Relaxed structures: BN

In a sheet of BN, one N atom in 16 was replaced by C, O or Si. All runs used one cell of 32 atoms, in which the atoms and the in-plane lattice relaxed.

Si substituting for N in a sheet of BN, 1 in 16, spin-polarized, relaxed in PBEsol (Quantum ESPRESSO):
32
Lattice="-5.0202 8.7096 0 -5.0326 -8.7024 0 0 0 13" pbc="T T F"
N -6.295 -3.627 6.246
B -3.777 -2.176 6.22
N -3.775 0.73 6.246
N -6.281 5.079 6.246
B -5.041 -4.337 6.32
B -2.516 -4.339 6.32
N -3.778 -3.623 6.253
B -6.281 -2.186 6.32
B -1.273 -2.19 6.32
N -5.03 -1.451 6.253
N -2.523 -1.453 6.253
B -5.017 -0.001 6.32
B -2.534 -0.002 6.32
B -3.774 2.177 6.323
B -5.029 4.355 6.323
B -2.516 4.353 6.323
N -5.034 2.901 6.36
N -2.513 2.9 6.36
N -3.772 5.083 6.36
B -6.283 2.181 6.545
B -1.265 2.178 6.545
B -3.771 6.526 6.545
N -5.049 -5.758 6.592
N -7.514 -1.481 6.592
N -6.243 0.717 6.592
N -1.307 0.713 6.592
N -7.53 2.95 6.592
N -5.059 7.223 6.592
B -3.78 -6.312 7.011
B -7.358 -0.105 7.011
B -0.193 -0.11 7.011
Si -8.801 0.73 8.018
